Crystal record: EuRh2Ga (P63/mmc)

The starting structure is that of YRh2Ge (P63/mmc), with Y replaced by Eu, and Ge replaced by Ga.

VASP relaxed the atoms and the lattice in PBE+U, with PBE PAW potentials (Ga_d, Rh_pv, Eu), a 520 eV cutoff, Gaussian smearing of 0.1 eV, U = 6 eV on Eu f and 6×6×2 k-points along the computed cell's own vectors. The spins are collinear and spin–orbit coupling is left out, so no moment has an orbital part. An atom's moment is the part within a sphere round it, so the atoms' moments needn't add up to the cell's.

Computing times, on virtual CPUs of a shared server
Method | k-points | Work | Runs | Total CPU time
PBE+U (VASP) | 6×6×2 | 1 cell of 24 atoms, relaxed | 4 | 98 h
A total includes any relaxation, mostly from another method's geometry, and further runs for band edges, spin states, other properties or references, whose cells and meshes can differ.

The PBE+U formation energy is against the pure elements, each relaxed by the same method, and has no fitted corrections. In a test on known compounds, such values lay typically 0.05 eV per atom from measured enthalpies, and over 0.18 in one case of ten. It doesn't show whether the crystal is stable against other compounds.

The crystal is hexagonal, P63/mmc (No. 194), with a = 5.658 Å, c = 16.034 Å. These and the sites are of the conventional cell, and the computed one has 24 atoms.

Element | Site | Position | Spin moment in PBE+U (μB)
Ga | 2b | 0, 0, 1/4 | 0.01
Ga | 2c | 1/3, 2/3, 1/4 | 0.00
Ga | 2a | 0, 0, 0 | 0.00
Rh | 12k | 0.1668, 0.3337, 0.1286 | −0.08
Eu | 4f | 2/3, 1/3, 0.0413 | 6.71
Eu | 2d | 2/3, 1/3, 1/4 | 6.72

Property | Method and value
Net spin moment of the 24-atom cell | PBE+U gives 41.93 μB
Formation energy | PBE+U gives −0.588 eV/atom
Volume | PBE+U gives 18.53 Å³ per atom

In PBE+U the state given has parallel spins, and no gap or one of under 0.1 eV. Its spins started with sizes of 7 μB on Eu. The crystal was relaxed from a start with parallel spins. No other order was tried, so the true one is left open. The relaxation kept the symmetry of the atoms and their starting spins. Any distortions of under 0.02 Å were then averaged out.